Relaxed structures: InAs

The amount of Re in InAs was varied, by putting it in place of one In atom in cells of 54, 32 and 16 atoms. In each cell the atoms and the lattice relaxed.

Re substituting for In in InAs (F-43m), 3.7% Re, spin-polarized, relaxed in r2SCAN (our DFT code):
{"group": "F-43m", "cell": {"a": 18.285}, "sites": [["As", "4d", 0.25, 0.25, 0.75], ["As", "16e", 0.0763, 0.0763, 0.0763], ["As", "16e", "1/12", "1/12", "5/12"], ["As", "24g", 0.0832, 0.25, 0.25], ["As", "48h", 0.0833, 0.0833, 0.7497], ["In", "16e", 0.1666, 0.1666, 0.3334], ["In", "16e", 0.1668, 0.1668, 0.6668], ["In", "24f", 0, 0, 0.3335], ["In", "48h", 0.0005, 0.1656, 0.8344], ["Re", "4a", 0, 0, 0]]}

Re substituting for In in InAs (F-43m), 3.7% Re, spin-polarized, relaxed in PBEsol (our DFT code):
{"group": "F-43m", "cell": {"a": 18.224}, "sites": [["As", "4d", 0.25, 0.25, 0.75], ["As", "16e", 0.0756, 0.0756, 0.0756], ["As", "16e", 0.0833, 0.0833, 0.4167], ["As", "24g", 0.0834, 0.25, 0.25], ["As", "48h", 0.0832, 0.0832, 0.7498], ["In", "16e", 0.1666, 0.1666, 0.3334], ["In", "16e", 0.1669, 0.1669, 0.6669], ["In", "24f", 0, 0, 0.3336], ["In", "48h", 0.0003, 0.1657, 0.8343], ["Re", "4a", 0, 0, 0]]}

Re substituting for In in InAs (F-43m), 3.7% Re, spin-polarized, relaxed in BEEF-vdW (VASP):
{"group": "F-43m", "cell": {"a": 18.657}, "sites": [["As", "4d", 0.25, 0.25, 0.75], ["As", "16e", 0.0751, 0.0751, 0.0751], ["As", "16e", 0.0834, 0.0834, 0.4166], ["As", "24g", 0.0834, 0.25, 0.25], ["As", "48h", 0.0832, 0.0832, 0.7496], ["In", "16e", 0.1667, 0.1667, 0.3333], ["In", "16e", 0.1669, 0.1669, 0.6669], ["In", "24f", 0, 0, 0.3336], ["In", "48h", 0.0006, 0.1656, 0.8344], ["Re", "4a", 0, 0, 0]]}

Re substituting for In in InAs (F-43m), 6.25% Re, relaxed in r2SCAN (our DFT code):
{"group": "I-43m", "cell": {"a": 12.162}, "sites": [["As", "8c", 0.1142, 0.1142, 0.1142], ["As", "24g", 0.1242, 0.3736, 0.3736], ["In", "6b", 0, 0, 0.5], ["In", "24g", 0.0007, 0.2475, 0.7525], ["Re", "2a", 0, 0, 0]]}

Re substituting for In in InAs (F-43m), 6.25% Re, relaxed in PBEsol (our DFT code):
{"group": "I-43m", "cell": {"a": 12.119}, "sites": [["As", "8c", 0.1135, 0.1135, 0.1135], ["As", "24g", 0.1243, 0.3737, 0.3737], ["In", "6b", 0, 0, 0.5], ["In", "24g", 0.0005, 0.2474, 0.7526], ["Re", "2a", 0, 0, 0]]}

Re substituting for In in InAs (F-43m), 6.25% Re, relaxed in BEEF-vdW (VASP):
{"group": "I-43m", "cell": {"a": 12.406}, "sites": [["As", "8c", 0.1128, 0.1128, 0.1128], ["As", "24g", 0.124, 0.3734, 0.3734], ["In", "6b", 0, 0, 0.5], ["In", "24g", 0.0011, 0.2471, 0.7529], ["Re", "2a", 0, 0, 0]]}

Re substituting for In in InAs (F-43m), 6.25% Re, relaxed in HSE06 (VASP):
{"group": "I-43m", "cell": {"a": 12.126}, "sites": [["As", "8c", 0.1147, 0.1147, 0.1147], ["As", "24g", 0.1243, 0.3736, 0.3736], ["In", "6b", 0, 0, 0.5], ["In", "24g", 0.0004, 0.2473, 0.7527], ["Re", "2a", 0, 0, 0]]}

Re substituting for In in InAs (F-43m), 12.5% Re, relaxed in r2SCAN (our DFT code) (doubtful):
{"group": "F-43m", "cell": {"a": 12.108}, "sites": [["As", "16e", 0.1157, 0.1157, 0.1157], ["As", "16e", 0.1249, 0.1249, 0.6249], ["In", "4b", 0, 0, 0.5], ["In", "24g", 0.0002, 0.25, 0.75], ["Re", "4a", 0, 0, 0]]}

Re substituting for In in InAs (F-43m), 12.5% Re, relaxed in PBEsol (our DFT code):
{"group": "F-43m", "cell": {"a": 12.08}, "sites": [["As", "16e", 0.1136, 0.1136, 0.1136], ["As", "16e", 0.1247, 0.1247, 0.6247], ["In", "4b", 0, 0, 0.5], ["In", "24g", 0.0003, 0.25, 0.25], ["Re", "4a", 0, 0, 0]]}

Re substituting for In in InAs (F-43m), 12.5% Re, relaxed in LDA (GPAW):
{"group": "F-43m", "cell": {"a": 11.944}, "sites": [["As", "16e", 0.1141, 0.1141, 0.1141], ["As", "16e", 0.1248, 0.1248, 0.6248], ["In", "4b", 0, 0, 0.5], ["In", "24g", 0.0004, 0.25, 0.25], ["Re", "4a", 0, 0, 0]]}

Re substituting for In in InAs (F-43m), 12.5% Re, relaxed in BEEF-vdW (VASP):
{"group": "F-43m", "cell": {"a": 12.403}, "sites": [["As", "16e", 0.112, 0.112, 0.112], ["As", "16e", 0.1245, 0.1245, 0.6245], ["In", "4b", 0, 0, 0.5], ["In", "24g", 0.0004, 0.25, 0.75], ["Re", "4a", 0, 0, 0]]}

Re substituting for In in InAs (F-43m), 12.5% Re, relaxed in SCAN (VASP):
{"group": "F-43m", "cell": {"a": 12.061}, "sites": [["As", "16e", 0.1148, 0.1148, 0.1148], ["As", "16e", 0.1248, 0.1248, 0.6248], ["In", "4b", 0, 0, 0.5], ["In", "24g", 0, 0.25, 0.75], ["Re", "4a", 0, 0, 0]]}

Re substituting for In in InAs (F-43m), 12.5% Re, relaxed in HSE06 (VASP):
{"group": "F-43m", "cell": {"a": 12.082}, "sites": [["As", "16e", 0.1155, 0.1155, 0.1155], ["As", "16e", 0.1248, 0.1248, 0.6248], ["In", "4b", 0, 0, 0.5], ["In", "24g", 0.0003, 0.25, 0.75], ["Re", "4a", 0, 0, 0]]}
